Relaxed structures: Na2LiTaS4

One point defect at a time was put into Na2LiTaS4: Li vacancy; Ta-on-Li antisite. The perfect cell has 32 atoms. Its lattice was held, and the atoms relaxed.

Na2LiTaS4 (P-42m), relaxed in vdW-DF-cx (SIESTA):
{"group": "P-42m", "cell": {"a": 6.821, "c": 6.052}, "sites": [["Li", "1b", 0.5, 0.5, 0.5], ["Na", "2e", 0, 0.5, 0], ["S", "4n", 0.3091, 0.3091, 0.2227], ["Ta", "1d", 0.5, 0.5, 0]]}

A neutral Li vacancy in Na2LiTaS4 (P-42m), 32-atom cell, spin-polarized, relaxed in r2SCAN (VASP):
{"group": "I-42m", "cell": {"a": 13.735, "c": 12.182}, "sites": [["Li", "2a", 0, 0, 0], ["Li", "4c", 0, 0.5, 0], ["Na", "16j", 0.0007, 0.2505, 0.2504], ["S", "8i", 0.0941, 0.0941, 0.1406], ["S", "8i", 0.0963, 0.0963, 0.6419], ["S", "16j", 0.0939, 0.4052, 0.8607], ["Ta", "4d", 0, 0.5, 0.25], ["Ta", "4e", 0, 0, 0.2528]]}

A neutral Li vacancy in Na2LiTaS4 (P-42m), 32-atom cell, spin-polarized, relaxed in PBEsol (Quantum ESPRESSO):
{"group": "I-42m", "cell": {"a": 13.71, "c": 12.097}, "sites": [["Li", "2a", 0, 0, 0], ["Li", "4c", 0, 0.5, 0], ["Na", "16j", 0.0009, 0.2505, 0.2509], ["S", "8i", 0.0941, 0.0941, 0.1394], ["S", "8i", 0.0956, 0.0956, 0.6409], ["S", "16j", 0.0936, 0.4051, 0.8615], ["Ta", "4d", 0, 0.5, 0.25], ["Ta", "4e", 0, 0, 0.2522]]}

A neutral Li vacancy in Na2LiTaS4 (P-42m), 32-atom cell, spin-polarized, relaxed in vdW-DF-cx (SIESTA):
{"group": "I-42m", "cell": {"a": 13.642, "c": 12.103}, "sites": [["Li", "2a", 0, 0, 0], ["Li", "4c", 0, 0.5, 0], ["Na", "16j", 0.0013, 0.25, 0.7415], ["S", "8i", 0.0948, 0.0948, 0.1473], ["S", "8i", 0.095, 0.095, 0.6281], ["S", "16j", 0.0935, 0.4026, 0.8613], ["Ta", "4d", 0, 0.5, 0.25], ["Ta", "4e", 0, 0, 0.2611]]}

A neutral Ta-on-Li antisite in Na2LiTaS4 (P-42m), 32-atom cell, relaxed in r2SCAN (VASP):
{"group": "I-42m", "cell": {"a": 13.735, "c": 12.182}, "sites": [["Li", "2a", 0, 0, 0], ["Li", "4c", 0, 0.5, 0], ["Na", "16j", 0.0002, 0.2492, 0.7441], ["S", "8i", 0.095, 0.095, 0.1464], ["S", "8i", 0.0953, 0.0953, 0.6207], ["S", "16j", 0.0933, 0.4043, 0.8605], ["Ta", "2b", 0, 0, 0.5], ["Ta", "4d", 0, 0.5, 0.25], ["Ta", "4e", 0, 0, 0.2552]]}

A neutral Ta-on-Li antisite in Na2LiTaS4 (P-42m), 32-atom cell, relaxed in PBEsol (Quantum ESPRESSO):
{"group": "I-42m", "cell": {"a": 13.71, "c": 12.097}, "sites": [["Li", "2a", 0, 0, 0], ["Li", "4c", 0, 0.5, 0], ["Na", "16j", 0.0004, 0.2492, 0.7462], ["S", "8i", 0.0947, 0.0947, 0.144], ["S", "8i", 0.0947, 0.0947, 0.6211], ["S", "16j", 0.0936, 0.4049, 0.8613], ["Ta", "2b", 0, 0, 0.5], ["Ta", "4d", 0, 0.5, 0.25], ["Ta", "4e", 0, 0, 0.2538]]}

A neutral Ta-on-Li antisite in Na2LiTaS4 (P-42m), 32-atom cell, relaxed in vdW-DF-cx (SIESTA):
{"group": "I-42m", "cell": {"a": 13.642, "c": 12.103}, "sites": [["Li", "2a", 0, 0, 0], ["Li", "4c", 0, 0.5, 0], ["Na", "16j", 0.0001, 0.249, 0.743], ["S", "8i", 0.0959, 0.0959, 0.1456], ["S", "8i", 0.0963, 0.0963, 0.6195], ["S", "16j", 0.0938, 0.4027, 0.8611], ["Ta", "2b", 0, 0, 0.5], ["Ta", "4d", 0, 0.5, 0.25], ["Ta", "4e", 0, 0, 0.2551]]}
